Relaxed structures: NpSb

In NpSb, one Sb atom in 16 was replaced by Sn or Bi. All runs used one cell of 32 atoms, in which the atoms and the lattice relaxed.

NpSb (Fm-3m), spin-polarized, relaxed in PBEsol:
{"group": "Fm-3m", "cell": {"a": 6.119}, "sites": [["Np", "4a", 0, 0, 0], ["Sb", "4b", 0, 0, 0.5]]}

Sn substituting for Sb in NpSb (Fm-3m), 1 in 16, spin-polarized, relaxed in PBEsol:
{"group": "Im-3m", "cell": {"a": 12.237}, "sites": [["Np", "8c", 0.25, 0.25, 0.25], ["Np", "12d", 0, 0.25, 0.5], ["Np", "12e", 0, 0, 0.2505], ["Sb", "6b", 0, 0, 0.5], ["Sb", "24h", 0, 0.2502, 0.2502], ["Sn", "2a", 0, 0, 0]]}

Bi substituting for Sb in NpSb (Fm-3m), 1 in 16, spin-polarized, relaxed in PBEsol:
{"group": "Im-3m", "cell": {"a": 12.258}, "sites": [["Bi", "2a", 0, 0, 0], ["Np", "8c", 0.25, 0.25, 0.25], ["Np", "12d", 0, 0.25, 0.5], ["Np", "12e", 0, 0, 0.2527], ["Sb", "6b", 0, 0, 0.5], ["Sb", "24h", 0, 0.25, 0.25]]}
